Crystal record: Gd2Fe15Pt2B3 (R-3m)

The starting structure is that of Sm2Fe15Ga2C3 (R-3m), with Sm replaced by Gd, Ga replaced by Pt, and C replaced by B.

VASP relaxed the atoms and the lattice in PBE+U, with PBE PAW potentials (B, Fe_pv, Gd, Pt), a 520 eV cutoff, Gaussian smearing of 0.1 eV, U = 6 eV on Gd f and 4×4×4 k-points along the computed cell's own vectors. The spins are collinear and spin–orbit coupling is left out, so no moment has an orbital part. An atom's moment is the part within a sphere round it, so the atoms' moments needn't add up to the cell's. In a test, such moments on V to Ni lay typically 0.2 to 0.4 μB from measured ordered moments. In a test, a search of spin orders like the one below ended with antiparallel spins for three in four known antiferromagnets, and with parallel ones for seven in eight ferromagnets.

Computing times, on virtual CPUs of a shared server
Method | k-points | Work | Runs | Total CPU time
PBE+U (VASP) | 4×4×4 | 1 cell of 22 atoms, relaxed | 3 | 6.2 h
A total includes any relaxation, mostly from another method's geometry, and further runs for band edges, spin states, other properties or references, whose cells and meshes can differ.

The PBE+U formation energy is against the pure elements, each relaxed by the same method, and has no fitted corrections. In a test on known compounds, such values lay typically 0.05 eV per atom from measured enthalpies, and over 0.18 in one case of ten. It doesn't show whether the crystal is stable against other compounds.

Property | Method and value
Net spin moment of the 22-atom cell | PBE+U gives 16.20 μB
Formation energy | PBE+U gives −0.138 eV/atom
Volume | PBE+U gives 12.79 Å³ per atom

In PBE+U the state given has antiparallel spins that don't cancel, and no gap or one of under 0.1 eV. Its spins started with sizes of 3 μB on Fe and 7 μB on Gd. The crystal was first relaxed from a start with the spin of Gd opposed to those of the 3d metals, and one other pattern of signs was then tried at that geometry. The first state is the one given. The other had parallel spins, with a net moment of 44.37 μB for this cell, and lay 27 meV per atom of Fe or Gd above it. An order that wasn't tried may lie lower. The relaxation kept the symmetry of the atoms and their starting spins. Any distortions of under 0.02 Å were then averaged out.

The crystal is trigonal (R-3m). Its 22-atom cell in POSCAR format:
Gd2Fe15Pt2B3
1.0
4.3888 2.5339 4.2172
-4.3888 2.5339 4.2172
0 -5.0677 4.2172
B Fe Gd Pt
3 15 2 2
Direct
0.5 0 0.5
0.5 0.5 0
0 0.5 0.5
0 0.5 0
0 0 0.5
0.5 0 0
0.2801 0 0.7199
0.7199 0.2801 0
0 0.7199 0.2801
0.2801 0.7199 0
0 0.2801 0.7199
0.7199 0 0.2801
0.3439 0.8434 0.3439
0.3439 0.3439 0.8434
0.8434 0.3439 0.3439
0.6561 0.1566 0.6561
0.6561 0.6561 0.1566
0.1566 0.6561 0.6561
0.6537 0.6537 0.6537
0.3463 0.3463 0.3463
0.8946 0.8946 0.8946
0.1054 0.1054 0.1054

Spin moments in μB, in the same order of atoms:
PBE+U: −0.18 −0.18 −0.18 2.56 2.56 2.56 1.82 1.82 1.82 1.82 1.82 1.82 2.24 2.24 2.24 2.24 2.24 2.24 −7.04 −7.04 0.22 0.22